Tetragonal TiNbMo2O10 from first principles

TiNbMo2O10 was modelled from VNbMo2O10 (P4; itself made from VMoO5 by substitution) by replacing V by Ti.

Method
We optimised the atoms and lattice with plane-wave PBE in GPAW, keeping the symmetry. For comparison we relaxed it with the machine-learned potential PET-OMat-S.

Computing times, on virtual CPUs of a shared server
Method | k-points | One run
PBE (GPAW) | 5×5×7 | 2.3 min on 8 CPUs
PET-OMat-S | n/a | under 1 s on 1 CPU
One run is the wall time to compute the 14-atom cell from scratch, at fixed geometry with those k-points, plus any analysis of its bands, orbitals and charges, which differs between methods.

The density of states is a broadened average over interpolated bands, and can be 20% or more from the value at the Fermi level itself. The orbitals' densities at the program's own Fermi level add up to more than the PBE density of states. Two such values in three are over 10% too low, and some by half.

Properties
Property | Method and value
Formation energy (eV/atom) | PBE gives −2.336
Volume per atom (Å³) | PBE gives 14.43, PET-OMat-S gives 14.58
Bulk modulus (GPa) | PET-OMat-S gives 61
Density of states within 0.4 eV of E_F (states/eV per atom) | PBE gives 0.19

It has no band gap in PBE, and the states at the Fermi level are mainly Mo d and Nb d.

Stability
At 0 K, PET-OMat-S finds no imaginary vibration in a supercell of 28 atoms.

Structure
The crystal is tetragonal (P4mm). Its primitive cell in extended XYZ format, in Å:
14
Lattice="0 6.9254 0 0 0 6.9254 4.2123 0 0" pbc="T T T"
O 1.108 5.443 3.463
O 1.108 3.463 1.483
O 1.108 3.463 5.443
O 1.108 1.483 3.463
O 3.221 3.463 3.463
O 0.924 0 0
O 3.118 2.012 0
O 3.118 0 4.913
O 3.118 0 2.012
O 3.118 4.913 0
Ti 3.45 0 0
Nb 0.761 3.463 3.463
Mo 2.113 0 3.463
Mo 2.113 3.463 0